Crystal record: CdGa2S4 (Fd-3m)

This crystal was derived from CdIn2S4 (Fd-3m) by replacing In by Ga.

Structure relaxed by PBE in the program VASP. Also run on that structure: the hybrid HSE06@PBE (GPAW). Relaxed separately: the machine-learned potential PET-OMat-S.

Computing times, on virtual CPUs of a shared server
Method | k-points | One run
PBE (VASP) | 5×5×5 | not given
HSE06@PBE (GPAW) | 3×3×3 | 2 min on 4 CPUs
PET-OMat-S | n/a | under 1 s on 1 CPU
One run is the wall time to compute the 14-atom cell from scratch, at fixed geometry with those k-points, plus any analysis of its bands, orbitals and charges, which differs between methods.

The formation energy's elemental references include the S8 molecule. In PBE, the valence edge lies off the points of symmetry and was only roughly located, which at times puts the hole mass 10% or more off.

The crystal is cubic (Fd-3m). Its primitive cell in POSCAR format:
CdGa2S4
1.0
0 5.2607 5.2607
5.2607 0 5.2607
5.2607 5.2607 0
S Cd Ga
8 2 4
Direct
0.8886 0.8886 0.3342
0.3342 0.8886 0.8886
0.8886 0.3342 0.8886
0.3614 0.3614 0.3614
0.8886 0.8886 0.8886
0.9158 0.3614 0.3614
0.3614 0.9158 0.3614
0.3614 0.3614 0.9158
0.5 0.5 0.5
0.75 0.75 0.75
0.125 0.125 0.625
0.125 0.125 0.125
0.125 0.625 0.125
0.625 0.125 0.125

Cd has 4 S at 2.53 Å; Ga has 6 S at 2.50 Å.

Property | Method and value
Band gap (eV) | PBE gives 1.20, HSE06@PBE gives 2.09
Formation energy (eV/atom) | PBE gives −0.559, PET-OMat-S gives −0.567
Volume per atom (Å³) | PBE gives 20.80, PET-OMat-S gives 20.83
Bulk modulus (GPa) | PET-OMat-S gives 70
Harmonic-mean electron mass (m_e) | PBE gives 0.104
Harmonic-mean hole mass (m_e) | PBE gives 0.74

In PBE the gap is indirect; the valence edge is mainly S p; the conduction edge is mainly Ga s and S s.

A sample of this composition has been made, with a cell that fits I-4 (Errandonea et al., 2008).

At 0 K, PET-OMat-S finds no imaginary vibration at the zone centre.